Relaxed structures: NiO

In NiO, every Ni atom was replaced by Mg, Cu or Cd. Each began in the structure of NiO, and the atoms and the lattice relaxed within its symmetry.

CuO (R-3m), held on the lattice of NiO, relaxed in PBEsol (VASP):
{"group": "R-3m", "cell": {"a": 2.923, "c": 7.09}, "sites": [["Cu", "3a", 0, 0, 0], ["O", "3b", 0, 0, 0.5]]}
